Relaxed structures: Si

The crystal structure of Si was changed from C2/m to Cmcm, diamond or Ia-3. The composition was held, and the atoms and the lattice relaxed within each structure's symmetry.

Si (C2/m), relaxed in PBE (GPAW):
{"group": "C2/m", "cell": {"a": 13.925, "b": 3.872, "c": 6.369, "beta": 96.84}, "sites": [["Si", "4i", 0.0557, 0, 0.874], ["Si", "4i", 0.0592, 0.5, 0.6536], ["Si", "4i", 0.2129, 0, 0.057], ["Si", "4i", 0.227, 0.5, 0.5856]]}

Si (C2/m), relaxed in optB86b-vdW (VASP):
{"group": "C2/m", "cell": {"a": 13.846, "b": 3.857, "c": 6.355, "beta": 96.73}, "sites": [["Si", "4i", 0.0553, 0, 0.8735], ["Si", "4i", 0.0589, 0.5, 0.6534], ["Si", "4i", 0.2125, 0, 0.0573], ["Si", "4i", 0.2272, 0.5, 0.5856]]}

Si (Cmcm), relaxed in PBE (GPAW):
{"group": "Cmcm", "cell": {"a": 3.857, "b": 10.762, "c": 12.762}, "sites": [["Si", "8f", 0, 0.0286, 0.5905], ["Si", "8f", 0, 0.2428, 0.5547], ["Si", "8f", 0, 0.4288, 0.6572]]}

Si (Cmcm), relaxed in optB86b-vdW (VASP):
{"group": "Cmcm", "cell": {"a": 3.838, "b": 10.749, "c": 12.693}, "sites": [["Si", "8f", 0, 0.0288, 0.5908], ["Si", "8f", 0, 0.2428, 0.5552], ["Si", "8f", 0, 0.4287, 0.6573]]}

Si (Fd-3m), relaxed in PBE (GPAW):
{"group": "Fd-3m", "origin": 2, "cell": {"a": 5.475}, "sites": [["Si", "8a", 0.125, 0.125, 0.125]]}

Si (Ia-3), relaxed in PBE (GPAW):
{"group": "Ia-3", "cell": {"a": 6.67}, "sites": [["Si", "16c", 0.1488, 0.1488, 0.1488]]}

Si (Ia-3), relaxed in optB86b-vdW (VASP):
{"group": "Ia-3", "cell": {"a": 6.651}, "sites": [["Si", "16c", 0.1487, 0.1487, 0.1487]]}
